Relaxed structures: Mn2Ag2AsS6

In Mn2Ag2AsS6, the spins of the Mn atoms were started parallel, alternating in sign from one plane of Mn to the next, or absent. Indices refer to the conventional cell of the ordered crystal (C2/m). The atoms, the lattice and the sizes of the moments relaxed in each state.

Mn2Ag2AsS6 (C2/m), spins ferromagnetic, relaxed in PBEsol:
{"group": "C2/m", "cell": {"a": 5.945, "b": 10.015, "c": 7.154, "beta": 100.13}, "sites": [["Ag", "4g", 0, 0.1513, 0], ["As", "2c", 0, 0, 0.5], ["Mn", "4h", 0, 0.3455, 0.5], ["S", "4i", 0.1203, 0.5, 0.3126], ["S", "8j", 0.1424, 0.1767, 0.3244]]}

Mn2Ag2AsS6 (C2/m), spins alternating (001) planes, relaxed in PBEsol:
{"group": "C2/m", "cell": {"a": 5.948, "b": 10.003, "c": 7.173, "beta": 100.47}, "sites": [["Ag", "4g", 0, 0.1536, 0], ["As", "2c", 0, 0, 0.5], ["Mn", "4h", 0, 0.3459, 0.5], ["S", "4i", 0.1195, 0.5, 0.313], ["S", "8j", 0.1411, 0.1766, 0.3247]]}

Mn2Ag2AsS6 (C2/m), spins alternating (100) planes, relaxed in PBEsol:
{"group": "C2/m", "cell": {"a": 5.972, "b": 10.131, "c": 7.135, "beta": 100.23}, "sites": [["Ag", "4g", 0, 0.151, 0], ["As", "2c", 0, 0, 0.5], ["Mn", "4h", 0, 0.3444, 0.5], ["S", "4i", 0.1138, 0.5, 0.3091], ["S", "8j", 0.142, 0.1787, 0.3247]]}

Mn2Ag2AsS6 (C2/m), no spin, relaxed in PBEsol:
{"group": "C2/m", "cell": {"a": 6.1, "b": 9.543, "c": 7.079, "beta": 100.5}, "sites": [["Ag", "4g", 0, 0.1551, 0], ["As", "2c", 0, 0, 0.5], ["Mn", "4h", 0, 0.3601, 0.5], ["S", "4i", 0.1336, 0.5, 0.306], ["S", "8j", 0.152, 0.1787, 0.3275]]}
